Relaxed structures: GeBi2Se4

In GeBi2Se4, one Bi atom in 8 was replaced by Mg or Ti. All runs used one cell of 28 atoms, in which the atoms and the lattice relaxed.

GeBi2Se4 (R-3m), relaxed in rVV10:
{"group": "R-3m", "cell": {"a": 4.181, "c": 39.106}, "sites": [["Bi", "6c", 0, 0, 0.4254], ["Ge", "3a", 0, 0, 0], ["Se", "6c", 0, 0, 0.1332], ["Se", "6c", 0, 0, 0.2924]]}

Mg substituting for Bi in GeBi2Se4 (R-3m), 1 in 8, relaxed in r2SCAN+rVV10:
{"group": "R3m", "cell": {"a": 8.122, "c": 38.762}, "sites": [["Bi", "3a", 0, 0, 0.4261], ["Bi", "9b", 0.168, 0.336, 0.7574], ["Bi", "9b", 0.1686, 0.3372, 0.9074], ["Ge", "3a", 0, 0, 0.0047], ["Ge", "9b", 0.1737, 0.3474, 0.33], ["Mg", "3a", 0, 0, 0.5783], ["Se", "3a", 0, 0, 0.1323], ["Se", "3a", 0, 0, 0.2929], ["Se", "3a", 0, 0, 0.7069], ["Se", "3a", 0, 0, 0.8666], ["Se", "9b", 0.0029, 0.5015, 0.1327], ["Se", "9b", 0.0083, 0.5041, 0.707], ["Se", "9b", 0.0222, 0.5111, 0.2918], ["Se", "9b", 0.1737, 0.3474, 0.2044]]}

Mg substituting for Bi in GeBi2Se4 (R-3m), 1 in 8, relaxed in rVV10:
{"group": "R3m", "cell": {"a": 8.297, "c": 38.818}, "sites": [["Bi", "3a", 0, 0, 0.0729], ["Bi", "9b", 0.003, 0.5015, 0.0742], ["Bi", "9b", 0.0035, 0.5018, 0.9273], ["Ge", "3a", 0, 0, 0.4967], ["Ge", "9b", 0.0115, 0.5057, 0.5029], ["Mg", "3a", 0, 0, 0.9234], ["Se", "3a", 0, 0, 0.2077], ["Se", "3a", 0, 0, 0.3653], ["Se", "3a", 0, 0, 0.6352], ["Se", "3a", 0, 0, 0.7918], ["Se", "9b", 0.0161, 0.5081, 0.6309], ["Se", "9b", 0.1681, 0.3362, 0.6986], ["Se", "9b", 0.1701, 0.3402, 0.1257], ["Se", "9b", 0.1768, 0.3537, 0.5427]]}

Ti substituting for Bi in GeBi2Se4 (R-3m), 1 in 8, spin-polarized, relaxed in r2SCAN+rVV10 (doubtful):
{"group": "R3m", "cell": {"a": 8.153, "c": 38.904}, "sites": [["Bi", "3a", 0, 0, 0.9255], ["Bi", "9b", 0.1674, 0.3348, 0.257], ["Bi", "9b", 0.1683, 0.3365, 0.4082], ["Ge", "3a", 0, 0, 0.5064], ["Ge", "9b", 0.1727, 0.3453, 0.8301], ["Se", "3a", 0, 0, 0.2065], ["Se", "3a", 0, 0, 0.3683], ["Se", "3a", 0, 0, 0.6315], ["Se", "3a", 0, 0, 0.793], ["Se", "9b", 0.0022, 0.5011, 0.6312], ["Se", "9b", 0.009, 0.5045, 0.2059], ["Se", "9b", 0.0317, 0.5158, 0.7897], ["Se", "9b", 0.1812, 0.3625, 0.7069], ["Ti", "3a", 0, 0, 0.0819]]}

Ti substituting for Bi in GeBi2Se4 (R-3m), 1 in 8, spin-polarized, relaxed in rVV10:
{"group": "R3m", "cell": {"a": 8.335, "c": 38.704}, "sites": [["Bi", "3a", 0, 0, 0.0731], ["Bi", "9b", 0.0009, 0.5005, 0.0744], ["Bi", "9b", 0.0021, 0.5011, 0.9267], ["Ge", "3a", 0, 0, 0.4949], ["Ge", "9b", 0.0078, 0.5039, 0.5027], ["Se", "3a", 0, 0, 0.2079], ["Se", "3a", 0, 0, 0.3659], ["Se", "3a", 0, 0, 0.6341], ["Se", "3a", 0, 0, 0.7924], ["Se", "9b", 0.0353, 0.5176, 0.6283], ["Se", "9b", 0.1678, 0.3355, 0.6997], ["Se", "9b", 0.1707, 0.3414, 0.127], ["Se", "9b", 0.1827, 0.3653, 0.5452], ["Ti", "3a", 0, 0, 0.9196]]}
